Relaxed structures: TaNb4N5

Biaxial strain was applied to TaNb4N5 in the (001) plane. Positive strain is tensile. Indices refer to the conventional cell of the ordered crystal (Amm2). On the hexagonal axes of the simpler crystal in which Nb and Ta aren't told apart, (001) is of the type {10-10}. The atoms and the rest of the lattice relaxed, so that the only stress is the imposed one.

TaNb4N5 (Amm2), -1.6% biaxial strain in the (001) plane, relaxed in r2SCAN (VASP):
{"group": "Amm2", "cell": {"a": 2.833, "b": 2.903, "c": 25.797}, "sites": [["N", "2a", 0, 0, 0.1341], ["N", "2a", 0, 0, 0.3331], ["N", "2a", 0, 0, 0.5332], ["N", "2a", 0, 0, 0.7325], ["N", "2a", 0, 0, 0.9332], ["Nb", "2b", 0.5, 0, 0.0667], ["Nb", "2b", 0.5, 0, 0.2667], ["Nb", "2b", 0.5, 0, 0.4668], ["Nb", "2b", 0.5, 0, 0.8667], ["Ta", "2b", 0.5, 0, 0.6671]]}

TaNb4N5 (Amm2), -1.6% biaxial strain in the (001) plane, relaxed in PBEsol (VASP):
{"group": "Amm2", "cell": {"a": 2.814, "b": 2.886, "c": 25.65}, "sites": [["N", "2a", 0, 0, 0.1339], ["N", "2a", 0, 0, 0.3332], ["N", "2a", 0, 0, 0.5332], ["N", "2a", 0, 0, 0.7326], ["N", "2a", 0, 0, 0.9331], ["Nb", "2b", 0.5, 0, 0.0667], ["Nb", "2b", 0.5, 0, 0.2668], ["Nb", "2b", 0.5, 0, 0.4668], ["Nb", "2b", 0.5, 0, 0.8668], ["Ta", "2b", 0.5, 0, 0.6671]]}

TaNb4N5 (Amm2), -0.8% biaxial strain in the (001) plane, relaxed in r2SCAN (VASP):
{"group": "Amm2", "cell": {"a": 2.856, "b": 2.927, "c": 25.675}, "sites": [["N", "2a", 0, 0, 0.1342], ["N", "2a", 0, 0, 0.3332], ["N", "2a", 0, 0, 0.5333], ["N", "2a", 0, 0, 0.7325], ["N", "2a", 0, 0, 0.9332], ["Nb", "2b", 0.5, 0, 0.0666], ["Nb", "2b", 0.5, 0, 0.2666], ["Nb", "2b", 0.5, 0, 0.4667], ["Nb", "2b", 0.5, 0, 0.8666], ["Ta", "2b", 0.5, 0, 0.667]]}

TaNb4N5 (Amm2), -0.8% biaxial strain in the (001) plane, relaxed in PBEsol (VASP):
{"group": "Amm2", "cell": {"a": 2.836, "b": 2.909, "c": 25.526}, "sites": [["N", "2a", 0, 0, 0.1339], ["N", "2a", 0, 0, 0.3332], ["N", "2a", 0, 0, 0.5332], ["N", "2a", 0, 0, 0.7326], ["N", "2a", 0, 0, 0.9332], ["Nb", "2b", 0.5, 0, 0.0666], ["Nb", "2b", 0.5, 0, 0.2667], ["Nb", "2b", 0.5, 0, 0.4667], ["Nb", "2b", 0.5, 0, 0.8667], ["Ta", "2b", 0.5, 0, 0.667]]}

TaNb4N5 (Amm2), +0.8% biaxial strain in the (001) plane, relaxed in r2SCAN (VASP):
{"group": "Amm2", "cell": {"a": 2.902, "b": 2.974, "c": 25.434}, "sites": [["N", "2a", 0, 0, 0.1342], ["N", "2a", 0, 0, 0.3333], ["N", "2a", 0, 0, 0.5334], ["N", "2a", 0, 0, 0.7326], ["N", "2a", 0, 0, 0.9333], ["Nb", "2b", 0.5, 0, 0.0665], ["Nb", "2b", 0.5, 0, 0.2666], ["Nb", "2b", 0.5, 0, 0.4666], ["Nb", "2b", 0.5, 0, 0.8666], ["Ta", "2b", 0.5, 0, 0.6669]]}

TaNb4N5 (Amm2), +0.8% biaxial strain in the (001) plane, relaxed in PBEsol (VASP):
{"group": "Amm2", "cell": {"a": 2.882, "b": 2.956, "c": 25.266}, "sites": [["N", "2a", 0, 0, 0.1341], ["N", "2a", 0, 0, 0.3334], ["N", "2a", 0, 0, 0.5334], ["N", "2a", 0, 0, 0.7328], ["N", "2a", 0, 0, 0.9334], ["Nb", "2b", 0.5, 0, 0.0664], ["Nb", "2b", 0.5, 0, 0.2666], ["Nb", "2b", 0.5, 0, 0.4666], ["Nb", "2b", 0.5, 0, 0.8666], ["Ta", "2b", 0.5, 0, 0.6668]]}

TaNb4N5 (Amm2), +1.6% biaxial strain in the (001) plane, relaxed in r2SCAN (VASP):
{"group": "Amm2", "cell": {"a": 2.925, "b": 2.998, "c": 25.325}, "sites": [["N", "2a", 0, 0, 0.1343], ["N", "2a", 0, 0, 0.3334], ["N", "2a", 0, 0, 0.5334], ["N", "2a", 0, 0, 0.7326], ["N", "2a", 0, 0, 0.9333], ["Nb", "2b", 0.5, 0, 0.0665], ["Nb", "2b", 0.5, 0, 0.2666], ["Nb", "2b", 0.5, 0, 0.4666], ["Nb", "2b", 0.5, 0, 0.8665], ["Ta", "2b", 0.5, 0, 0.6669]]}

TaNb4N5 (Amm2), +1.6% biaxial strain in the (001) plane, relaxed in PBEsol (VASP):
{"group": "Amm2", "cell": {"a": 2.905, "b": 2.98, "c": 25.153}, "sites": [["N", "2a", 0, 0, 0.1341], ["N", "2a", 0, 0, 0.3335], ["N", "2a", 0, 0, 0.5334], ["N", "2a", 0, 0, 0.7328], ["N", "2a", 0, 0, 0.9334], ["Nb", "2b", 0.5, 0, 0.0664], ["Nb", "2b", 0.5, 0, 0.2666], ["Nb", "2b", 0.5, 0, 0.4665], ["Nb", "2b", 0.5, 0, 0.8665], ["Ta", "2b", 0.5, 0, 0.6668]]}

TaNb4N5 (Amm2), +1.6% biaxial strain in the (001) plane, other dimensions held, relaxed in r2SCAN (VASP):
{"group": "Amm2", "cell": {"a": 2.925, "b": 2.998, "c": 25.55}, "sites": [["N", "2a", 0, 0, 0.1343], ["N", "2a", 0, 0, 0.3333], ["N", "2a", 0, 0, 0.5334], ["N", "2a", 0, 0, 0.7325], ["N", "2a", 0, 0, 0.9333], ["Nb", "2b", 0.5, 0, 0.0665], ["Nb", "2b", 0.5, 0, 0.2666], ["Nb", "2b", 0.5, 0, 0.4666], ["Nb", "2b", 0.5, 0, 0.8666], ["Ta", "2b", 0.5, 0, 0.6669]]}

TaNb4N5 (Amm2), +1.6% biaxial strain in the (001) plane, other dimensions held, relaxed in PBEsol (VASP):
{"group": "Amm2", "cell": {"a": 2.905, "b": 2.98, "c": 25.393}, "sites": [["N", "2a", 0, 0, 0.1341], ["N", "2a", 0, 0, 0.3334], ["N", "2a", 0, 0, 0.5334], ["N", "2a", 0, 0, 0.7327], ["N", "2a", 0, 0, 0.9334], ["Nb", "2b", 0.5, 0, 0.0664], ["Nb", "2b", 0.5, 0, 0.2666], ["Nb", "2b", 0.5, 0, 0.4666], ["Nb", "2b", 0.5, 0, 0.8666], ["Ta", "2b", 0.5, 0, 0.6668]]}
